Orthorhombic Hg6SSe2Te3 from first principles

This crystal was derived from Cd6SSe2Te3 (Pmm2; itself made from Cd2SeTe by substitution) by replacing Cd by Hg.

Method
Structure relaxed by PBEsol in our DFT code. Relaxed separately: the machine-learned potential PET-OMAD-S, r2SCAN (our DFT code) and N12 (VASP).

Computing times, on virtual CPUs of a shared AMD EPYC server
Method | k-points | One run
PBEsol (our DFT code) | 5×2×4 | 86 s on 1 CPU
N12 (VASP) | 5×2×4 | not given
r2SCAN (our DFT code) | 5×2×4 | 75 s on 1 CPU
HSE06 (VASP) | 3×1×2 | not given
PET-OMAD-S | n/a | 1.2 s on 1 CPU
One run is the wall time to compute the 12-atom cell from scratch, at fixed geometry with those k-points, plus any analysis of its bands, orbitals and charges, which differs between methods.

The formation energy's elemental references include the S8 molecule. N12 is a nonseparable gradient functional of the Minnesota family, fitted to molecules and solids.

Structure
The crystal is orthorhombic (Pmm2). Its primitive cell in extended XYZ format, in Å:
12
Lattice="4.4525 0 0 0 13.3721 0 0 0 6.2458" pbc="T T T"
S 2.226 6.686 0.019
Se 2.226 11.098 6.232
Se 2.226 2.274 6.232
Hg 2.226 8.803 4.807
Hg 0 11.132 1.473
Hg 2.226 0 4.811
Hg 0 2.24 1.473
Hg 2.226 4.569 4.807
Hg 0 6.686 1.378
Te 0 8.875 3.12
Te 0 0 3.126
Te 0 4.497 3.12

Properties
Property | PBEsol | PET-OMAD-S | r2SCAN | N12
Formation energy (eV/atom) | −0.156 | −0.151 | −0.202 | −0.130
Volume per atom (Å³) | 30.99 | 31.06 | 31.85 | 31.77
Bulk modulus (GPa) | 47 | 45 | 45 | 42
Shear modulus (GPa) | 13 | 10 | 11 | 14
Debye temperature from elasticity (K) | 137 | 120 | 127 | 142
Highest TO phonon at Γ (cm⁻¹) | 236 | 235 | 232 | 229

It has no band gap in PBEsol. The force field Stillinger-Weber disagrees on the highest TO phonon at Γ, giving 327 cm⁻¹.

Stability
At 0 K, PBEsol finds no imaginary vibration at the zone centre, though PET-OMAD-S finds a vibration that is very soft or unstable.